Relaxed structures: In5AlN3P3

In In5AlN3P3, every P atom was replaced by As or Sb. Each began in the structure of In5AlN3P3, and the atoms and the lattice relaxed within its symmetry.

In5AlN3P3 (P3m1), relaxed in PBEsol (VASP):
{"group": "P3m1", "cell": {"a": 3.777, "c": 18.678}, "sites": [["Al", "1b", "1/3", "2/3", 0.0066], ["In", "1b", "1/3", "2/3", 0.3352], ["In", "1b", "1/3", "2/3", 0.6765], ["In", "1c", "2/3", "1/3", 0.1385], ["In", "1c", "2/3", "1/3", 0.5295], ["In", "1c", "2/3", "1/3", 0.8238], ["N", "1b", "1/3", "2/3", 0.1077], ["N", "1b", "1/3", "2/3", 0.7917], ["N", "1c", "2/3", "1/3", 0.6449], ["P", "1b", "1/3", "2/3", 0.4691], ["P", "1c", "2/3", "1/3", 0.2754], ["P", "1c", "2/3", "1/3", 0.9609]]}

In5AlN3As3 (P3m1), relaxed in r2SCAN (VASP):
{"group": "P3m1", "cell": {"a": 3.858, "c": 19.123}, "sites": [["Al", "1b", "1/3", "2/3", 0.0072], ["As", "1b", "1/3", "2/3", 0.4716], ["As", "1c", "2/3", "1/3", 0.2731], ["As", "1c", "2/3", "1/3", 0.9592], ["In", "1b", "1/3", "2/3", 0.3361], ["In", "1b", "1/3", "2/3", 0.6781], ["In", "1c", "2/3", "1/3", 0.134], ["In", "1c", "2/3", "1/3", 0.5355], ["In", "1c", "2/3", "1/3", 0.8205], ["N", "1b", "1/3", "2/3", 0.1056], ["N", "1b", "1/3", "2/3", 0.7907], ["N", "1c", "2/3", "1/3", 0.6484]]}

In5AlN3As3 (P3m1), relaxed in PBEsol (VASP):
{"group": "P3m1", "cell": {"a": 3.84, "c": 19.133}, "sites": [["Al", "1b", "1/3", "2/3", 0.0073], ["As", "1b", "1/3", "2/3", 0.4716], ["As", "1c", "2/3", "1/3", 0.2727], ["As", "1c", "2/3", "1/3", 0.9583], ["In", "1b", "1/3", "2/3", 0.3366], ["In", "1b", "1/3", "2/3", 0.6782], ["In", "1c", "2/3", "1/3", 0.1335], ["In", "1c", "2/3", "1/3", 0.5365], ["In", "1c", "2/3", "1/3", 0.82], ["N", "1b", "1/3", "2/3", 0.106], ["N", "1b", "1/3", "2/3", 0.7905], ["N", "1c", "2/3", "1/3", 0.6488]]}

In5AlN3Sb3 (P3m1), unstable to distortion according to a learned potential, relaxed in PBEsol (VASP):
{"group": "P3m1", "cell": {"a": 3.555, "c": 23.904}, "sites": [["Al", "1b", "1/3", "2/3", 0.0063], ["In", "1b", "1/3", "2/3", 0.3527], ["In", "1b", "1/3", "2/3", 0.6961], ["In", "1c", "2/3", "1/3", 0.1178], ["In", "1c", "2/3", "1/3", 0.5761], ["In", "1c", "2/3", "1/3", 0.8151], ["N", "1b", "1/3", "2/3", 0.0824], ["N", "1b", "1/3", "2/3", 0.7888], ["N", "1c", "2/3", "1/3", 0.6688], ["Sb", "1b", "1/3", "2/3", 0.4815], ["Sb", "1c", "2/3", "1/3", 0.2369], ["Sb", "1c", "2/3", "1/3", 0.9376]]}

In5AlN3As3 (P3m1), held on the lattice of In5AlN3P3, relaxed in r2SCAN (VASP):
{"group": "P3m1", "cell": {"a": 3.795, "c": 18.684}, "sites": [["Al", "1b", "1/3", "2/3", 0.0068], ["As", "1b", "1/3", "2/3", 0.4713], ["As", "1c", "2/3", "1/3", 0.2721], ["As", "1c", "2/3", "1/3", 0.9587], ["In", "1b", "1/3", "2/3", 0.3361], ["In", "1b", "1/3", "2/3", 0.6778], ["In", "1c", "2/3", "1/3", 0.1335], ["In", "1c", "2/3", "1/3", 0.5358], ["In", "1c", "2/3", "1/3", 0.8199], ["N", "1b", "1/3", "2/3", 0.1064], ["N", "1b", "1/3", "2/3", 0.7916], ["N", "1c", "2/3", "1/3", 0.6499]]}

In5AlN3As3 (P3m1), held on the lattice of In5AlN3P3, relaxed in PBEsol (VASP):
{"group": "P3m1", "cell": {"a": 3.777, "c": 18.678}, "sites": [["Al", "1b", "1/3", "2/3", 0.0069], ["As", "1b", "1/3", "2/3", 0.4714], ["As", "1c", "2/3", "1/3", 0.2716], ["As", "1c", "2/3", "1/3", 0.9577], ["In", "1b", "1/3", "2/3", 0.3365], ["In", "1b", "1/3", "2/3", 0.6778], ["In", "1c", "2/3", "1/3", 0.133], ["In", "1c", "2/3", "1/3", 0.5368], ["In", "1c", "2/3", "1/3", 0.8194], ["N", "1b", "1/3", "2/3", 0.1069], ["N", "1b", "1/3", "2/3", 0.7915], ["N", "1c", "2/3", "1/3", 0.6505]]}
